Relaxed structures: Lu2Ni3Si5

A uniaxial stress strained Lu2Ni3Si5 along [010]. Positive strain is tensile. Indices refer to the conventional cell of the ordered crystal (Ibam). The atoms and the rest of the lattice relaxed, so that the only stress is the imposed one.

Lu2Ni3Si5 (Ibam), -1% uniaxial strain along [010], relaxed in PBE:
{"group": "Ibam", "cell": {"a": 9.604, "b": 10.842, "c": 5.626}, "sites": [["Lu", "8j", 0.2348, 0.3684, 0], ["Ni", "4a", 0, 0, 0.25], ["Ni", "8j", 0.115, 0.3653, 0.5], ["Si", "4b", 0, 0.5, 0.25], ["Si", "8g", 0, 0.2334, 0.25], ["Si", "8j", 0.1536, 0.1069, 0]]}

Lu2Ni3Si5 (Ibam), +1% uniaxial strain along [010], relaxed in PBE:
{"group": "Ibam", "cell": {"a": 9.522, "b": 11.061, "c": 5.599}, "sites": [["Lu", "8j", 0.2351, 0.3678, 0.5], ["Ni", "4a", 0, 0, 0.25], ["Ni", "8j", 0.1126, 0.3646, 0], ["Si", "4b", 0, 0.5, 0.25], ["Si", "8g", 0, 0.2318, 0.25], ["Si", "8j", 0.1548, 0.106, 0.5]]}

Lu2Ni3Si5 (Ibam), +2% uniaxial strain along [010], relaxed in PBE:
{"group": "Ibam", "cell": {"a": 9.483, "b": 11.17, "c": 5.586}, "sites": [["Lu", "8j", 0.2354, 0.3676, 0.5], ["Ni", "4a", 0, 0, 0.25], ["Ni", "8j", 0.1113, 0.3643, 0], ["Si", "4b", 0, 0.5, 0.25], ["Si", "8g", 0, 0.2311, 0.25], ["Si", "8j", 0.1553, 0.1056, 0.5]]}

Lu2Ni3Si5 (Ibam), +2% uniaxial strain along [010], other dimensions held, relaxed in PBE:
{"group": "Ibam", "cell": {"a": 9.563, "b": 11.17, "c": 5.613}, "sites": [["Lu", "8j", 0.2353, 0.3679, 0.5], ["Ni", "4a", 0, 0, 0.25], ["Ni", "8j", 0.1123, 0.3645, 0], ["Si", "4b", 0, 0.5, 0.25], ["Si", "8g", 0, 0.2319, 0.25], ["Si", "8j", 0.1546, 0.106, 0.5]]}
